Relaxed structures: Rb2IrF6

In Rb2IrF6, every Ir atom was replaced by Ru, Sn, Re or Pt. Each began in the structure of Rb2IrF6, and the atoms and the lattice relaxed within its symmetry.

Rb2IrF6 (P-3m1), spin-polarized, relaxed in r2SCAN:
{"group": "P-3m1", "cell": {"a": 5.952, "c": 4.767}, "sites": [["F", "6i", 0.158, 0.3161, 0.2756], ["Ir", "1b", 0, 0, 0.5], ["Rb", "2d", "1/3", "2/3", 0.7887]]}

Rb2RuF6 (P-3m1), spin-polarized, relaxed in PBE:
{"group": "P-3m1", "cell": {"a": 6.063, "c": 4.986}, "sites": [["F", "6i", 0.154, 0.308, 0.2825], ["Rb", "2d", "1/3", "2/3", 0.791], ["Ru", "1b", 0, 0, 0.5]]}

Rb2SnF6 (P-3m1), relaxed in PBE:
{"group": "P-3m1", "cell": {"a": 6.193, "c": 4.976}, "sites": [["F", "6i", 0.1559, 0.3118, 0.2781], ["Rb", "2d", "1/3", "2/3", 0.804], ["Sn", "1b", 0, 0, 0.5]]}

Rb2ReF6 (P-3m1), spin-polarized, relaxed in PBE:
{"group": "P-3m1", "cell": {"a": 6.156, "c": 4.921}, "sites": [["F", "6i", 0.156, 0.312, 0.2817], ["Rb", "2d", "1/3", "2/3", 0.7958], ["Re", "1b", 0, 0, 0.5]]}

Rb2PtF6 (P-3m1), relaxed in r2SCAN:
{"group": "P-3m1", "cell": {"a": 5.95, "c": 4.769}, "sites": [["F", "6i", 0.1588, 0.3177, 0.2784], ["Pt", "1b", 0, 0, 0.5], ["Rb", "2d", "1/3", "2/3", 0.789]]}
